Relaxed structures: ScTe

In ScTe, every Sc atom was replaced by Y or Lu. Each began in the structure of ScTe, and the atoms and the lattice relaxed within its symmetry.

ScTe (P4/nmm), relaxed in LDA (GPAW):
{"group": "P4/nmm", "origin": 2, "cell": {"a": 3.951, "c": 5.983}, "sites": [["Sc", "2c", 0.25, 0.25, 0.8153], ["Te", "2c", 0.25, 0.25, 0.2926]]}

ScTe (P4/nmm), relaxed in OFR2 (VASP):
{"group": "P4/nmm", "origin": 2, "cell": {"a": 3.994, "c": 6.174}, "sites": [["Sc", "2c", 0.25, 0.25, 0.8211], ["Te", "2c", 0.25, 0.25, 0.2906]]}

ScTe (P4/nmm), relaxed in HSE06 (our DFT code):
{"group": "P4/nmm", "origin": 2, "cell": {"a": 3.968, "c": 6.474}, "sites": [["Sc", "2c", 0.25, 0.25, 0.8346], ["Te", "2c", 0.25, 0.25, 0.2857]]}

ScTe (P4/nmm), relaxed in HISS (our DFT code):
{"group": "P4/nmm", "origin": 2, "cell": {"a": 3.942, "c": 6.685}, "sites": [["Sc", "2c", 0.25, 0.25, 0.8422], ["Te", "2c", 0.25, 0.25, 0.2795]]}

ScTe (P4/nmm), relaxed in optB88-vdW (CP2K):
{"group": "P4/nmm", "origin": 2, "cell": {"a": 4.045, "c": 6.313}, "sites": [["Sc", "2c", 0.25, 0.25, 0.8235], ["Te", "2c", 0.25, 0.25, 0.2864]]}

YTe (P4/nmm), relaxed in r2SCAN (our DFT code):
{"group": "P4/nmm", "origin": 2, "cell": {"a": 4.267, "c": 6.426}, "sites": [["Te", "2c", 0.25, 0.25, 0.2891], ["Y", "2c", 0.25, 0.25, 0.8084]]}

YTe (P4/nmm), relaxed in PBEsol (our DFT code):
{"group": "P4/nmm", "origin": 2, "cell": {"a": 4.208, "c": 6.297}, "sites": [["Te", "2c", 0.25, 0.25, 0.2938], ["Y", "2c", 0.25, 0.25, 0.8079]]}

YTe (P4/nmm), relaxed in LDA (GPAW):
{"group": "P4/nmm", "origin": 2, "cell": {"a": 4.174, "c": 6.205}, "sites": [["Te", "2c", 0.25, 0.25, 0.2922], ["Y", "2c", 0.25, 0.25, 0.8048]]}

YTe (P4/nmm), relaxed in r2SCAN+SOC (our DFT code):
{"group": "P4/nmm", "origin": 2, "cell": {"a": 4.265, "c": 6.429}, "sites": [["Te", "2c", 0.25, 0.25, 0.2893], ["Y", "2c", 0.25, 0.25, 0.8087]]}

YTe (P4/nmm), relaxed in HSE06 (our DFT code):
{"group": "P4/nmm", "origin": 2, "cell": {"a": 4.244, "c": 6.392}, "sites": [["Te", "2c", 0.25, 0.25, 0.2919], ["Y", "2c", 0.25, 0.25, 0.8098]]}

YTe (P4/nmm), relaxed in HISS (our DFT code):
{"group": "P4/nmm", "origin": 2, "cell": {"a": 4.245, "c": 6.394}, "sites": [["Te", "2c", 0.25, 0.25, 0.2904], ["Y", "2c", 0.25, 0.25, 0.809]]}

YTe (P4/nmm), relaxed in optB88-vdW (CP2K):
{"group": "P4/nmm", "origin": 2, "cell": {"a": 4.27, "c": 6.446}, "sites": [["Te", "2c", 0.25, 0.25, 0.292], ["Y", "2c", 0.25, 0.25, 0.8115]]}

LuTe (P4/nmm), relaxed in r2SCAN (our DFT code):
{"group": "P4/nmm", "origin": 2, "cell": {"a": 4.119, "c": 6.444}, "sites": [["Lu", "2c", 0.25, 0.25, 0.824], ["Te", "2c", 0.25, 0.25, 0.293]]}

LuTe (P4/nmm), relaxed in PBEsol (our DFT code):
{"group": "P4/nmm", "origin": 2, "cell": {"a": 4.082, "c": 6.246}, "sites": [["Lu", "2c", 0.25, 0.25, 0.8203], ["Te", "2c", 0.25, 0.25, 0.3003]]}

LuTe (P4/nmm), relaxed in LDA (GPAW):
{"group": "P4/nmm", "origin": 2, "cell": {"a": 4.044, "c": 6.15}, "sites": [["Lu", "2c", 0.25, 0.25, 0.8182], ["Te", "2c", 0.25, 0.25, 0.2999]]}

LuTe (P4/nmm), relaxed in r2SCAN+SOC (our DFT code):
{"group": "P4/nmm", "origin": 2, "cell": {"a": 4.114, "c": 6.445}, "sites": [["Lu", "2c", 0.25, 0.25, 0.8246], ["Te", "2c", 0.25, 0.25, 0.2933]]}

LuTe (P4/nmm), relaxed in OFR2 (VASP):
{"group": "P4/nmm", "origin": 2, "cell": {"a": 4.089, "c": 6.277}, "sites": [["Lu", "2c", 0.25, 0.25, 0.8201], ["Te", "2c", 0.25, 0.25, 0.2981]]}

LuTe (P4/nmm), relaxed in HSE06 (our DFT code):
{"group": "P4/nmm", "origin": 2, "cell": {"a": 4.141, "c": 6.343}, "sites": [["Lu", "2c", 0.25, 0.25, 0.8186], ["Te", "2c", 0.25, 0.25, 0.2964]]}

LuTe (P4/nmm), relaxed in HISS (our DFT code):
{"group": "P4/nmm", "origin": 2, "cell": {"a": 4.135, "c": 6.349}, "sites": [["Lu", "2c", 0.25, 0.25, 0.8185], ["Te", "2c", 0.25, 0.25, 0.2946]]}

LuTe (P4/nmm), relaxed in optB88-vdW (CP2K):
{"group": "P4/nmm", "origin": 2, "cell": {"a": 4.145, "c": 6.425}, "sites": [["Lu", "2c", 0.25, 0.25, 0.8229], ["Te", "2c", 0.25, 0.25, 0.2961]]}

YTe (P4/nmm), held on the lattice of ScTe, relaxed in r2SCAN (our DFT code):
{"group": "P4/nmm", "origin": 2, "cell": {"a": 4.017, "c": 6.363}, "sites": [["Te", "2c", 0.25, 0.25, 0.3023], ["Y", "2c", 0.25, 0.25, 0.8211]]}

YTe (P4/nmm), held on the lattice of ScTe, relaxed in PBEsol (our DFT code):
{"group": "P4/nmm", "origin": 2, "cell": {"a": 3.978, "c": 6.113}, "sites": [["Te", "2c", 0.25, 0.25, 0.308], ["Y", "2c", 0.25, 0.25, 0.8187]]}

YTe (P4/nmm), held on the lattice of ScTe, relaxed in LDA (GPAW):
{"group": "P4/nmm", "origin": 2, "cell": {"a": 3.951, "c": 5.983}, "sites": [["Te", "2c", 0.25, 0.25, 0.3068], ["Y", "2c", 0.25, 0.25, 0.8156]]}

YTe (P4/nmm), held on the lattice of ScTe, relaxed in r2SCAN+SOC (our DFT code):
{"group": "P4/nmm", "origin": 2, "cell": {"a": 4.017, "c": 6.354}, "sites": [["Te", "2c", 0.25, 0.25, 0.3024], ["Y", "2c", 0.25, 0.25, 0.8208]]}

YTe (P4/nmm), held on the lattice of ScTe, relaxed in OFR2 (VASP):
{"group": "P4/nmm", "origin": 2, "cell": {"a": 3.994, "c": 6.176}, "sites": [["Te", "2c", 0.25, 0.25, 0.3055], ["Y", "2c", 0.25, 0.25, 0.8181]]}

YTe (P4/nmm), held on the lattice of ScTe, relaxed in HSE06 (our DFT code):
{"group": "P4/nmm", "origin": 2, "cell": {"a": 3.967, "c": 6.483}, "sites": [["Te", "2c", 0.25, 0.25, 0.3045], ["Y", "2c", 0.25, 0.25, 0.8267]]}

YTe (P4/nmm), held on the lattice of ScTe, relaxed in HISS (our DFT code):
{"group": "P4/nmm", "origin": 2, "cell": {"a": 3.942, "c": 6.683}, "sites": [["Te", "2c", 0.25, 0.25, 0.2998], ["Y", "2c", 0.25, 0.25, 0.833]]}

YTe (P4/nmm), held on the lattice of ScTe, relaxed in optB88-vdW (CP2K):
{"group": "P4/nmm", "origin": 2, "cell": {"a": 4.045, "c": 6.314}, "sites": [["Te", "2c", 0.25, 0.25, 0.3041], ["Y", "2c", 0.25, 0.25, 0.8211]]}
